Relaxed structures: Fe14CoNi

One point defect at a time was put into Fe14CoNi: Co-on-Fe antisite (site 1 of 6); Fe vacancy (site 2 of 6). The perfect cell has 32 atoms. Its lattice was held, and the atoms relaxed.

Fe14CoNi (Cmmm), spin-polarized, relaxed in r2SCAN:
{"group": "Cmmm", "cell": {"a": 5.701, "b": 8.096, "c": 8.064}, "sites": [["Co", "2c", 0, 0.5, 0.5], ["Fe", "2a", 0, 0, 0], ["Fe", "2b", 0, 0.5, 0], ["Fe", "4e", 0.25, 0.25, 0], ["Fe", "4f", 0.25, 0.25, 0.5], ["Fe", "8n", 0, 0.2489, 0.2499], ["Fe", "8o", 0.2471, 0.5, 0.2517], ["Ni", "2d", 0, 0, 0.5]]}

Fe14CoNi (Cmmm), spin-polarized, relaxed in PBEsol:
{"group": "Cmmm", "cell": {"a": 5.582, "b": 7.918, "c": 7.933}, "sites": [["Co", "2c", 0, 0.5, 0.5], ["Fe", "2a", 0, 0, 0], ["Fe", "2b", 0, 0.5, 0], ["Fe", "4e", 0.25, 0.25, 0], ["Fe", "4f", 0.25, 0.25, 0.5], ["Fe", "8n", 0, 0.2489, 0.2508], ["Fe", "8o", 0.2481, 0.5, 0.2492], ["Ni", "2d", 0, 0, 0.5]]}

A neutral Co-on-Fe antisite (site 1 of 6) in Fe14CoNi (Cmmm), 32-atom cell, spin-polarized, relaxed in r2SCAN:
{"group": "Immm", "cell": {"a": 5.701, "b": 8.096, "c": 16.127}, "sites": [["Co", "2a", 0, 0, 0], ["Co", "4j", 0, 0.5, 0.2508], ["Fe", "2b", 0, 0.5, 0.5], ["Fe", "2c", 0, 0, 0.5], ["Fe", "2d", 0, 0.5, 0], ["Fe", "8k", 0.25, 0.25, 0.25], ["Fe", "8l", 0, 0.249, 0.3753], ["Fe", "8l", 0, 0.2503, 0.1256], ["Fe", "8m", 0.247, 0.5, 0.126], ["Fe", "8m", 0.2491, 0.5, 0.3753], ["Fe", "8n", 0.2482, 0.2479, 0], ["Ni", "4i", 0, 0, 0.2495]]}

A neutral Co-on-Fe antisite (site 1 of 6) in Fe14CoNi (Cmmm), 32-atom cell, spin-polarized, relaxed in PBEsol:
{"group": "Immm", "cell": {"a": 5.582, "b": 7.918, "c": 15.865}, "sites": [["Co", "2a", 0, 0, 0], ["Co", "4j", 0, 0.5, 0.2499], ["Fe", "2b", 0, 0.5, 0.5], ["Fe", "2c", 0, 0, 0.5], ["Fe", "2d", 0, 0.5, 0], ["Fe", "8k", 0.25, 0.25, 0.25], ["Fe", "8l", 0, 0.2489, 0.1254], ["Fe", "8l", 0, 0.249, 0.3745], ["Fe", "8m", 0.2479, 0.5, 0.1246], ["Fe", "8m", 0.2482, 0.5, 0.3756], ["Fe", "8n", 0.2499, 0.2499, 0], ["Ni", "4i", 0, 0, 0.2499]]}

A neutral Fe vacancy (site 2 of 6) in Fe14CoNi (Cmmm), 32-atom cell, spin-polarized, relaxed in r2SCAN:
{"group": "Immm", "cell": {"a": 5.701, "b": 8.096, "c": 16.127}, "sites": [["Co", "4j", 0, 0.5, 0.2512], ["Fe", "2a", 0, 0, 0], ["Fe", "2c", 0, 0, 0.5], ["Fe", "2d", 0, 0.5, 0], ["Fe", "8k", 0.25, 0.25, 0.25], ["Fe", "8l", 0, 0.2445, 0.373], ["Fe", "8l", 0, 0.2475, 0.1234], ["Fe", "8m", 0.2362, 0.5, 0.3793], ["Fe", "8m", 0.2457, 0.5, 0.1264], ["Fe", "8n", 0.2398, 0.2595, 0.5], ["Ni", "4i", 0, 0, 0.2477]]}

A neutral Fe vacancy (site 2 of 6) in Fe14CoNi (Cmmm), 32-atom cell, spin-polarized, relaxed in PBEsol:
{"group": "Immm", "cell": {"a": 5.582, "b": 7.918, "c": 15.865}, "sites": [["Co", "4j", 0, 0.5, 0.2512], ["Fe", "2a", 0, 0, 0], ["Fe", "2c", 0, 0, 0.5], ["Fe", "2d", 0, 0.5, 0], ["Fe", "8k", 0.25, 0.25, 0.25], ["Fe", "8l", 0, 0.2465, 0.3737], ["Fe", "8l", 0, 0.2471, 0.1246], ["Fe", "8m", 0.2395, 0.5, 0.3801], ["Fe", "8m", 0.2467, 0.5, 0.1249], ["Fe", "8n", 0.2429, 0.2556, 0.5], ["Ni", "4i", 0, 0, 0.247]]}
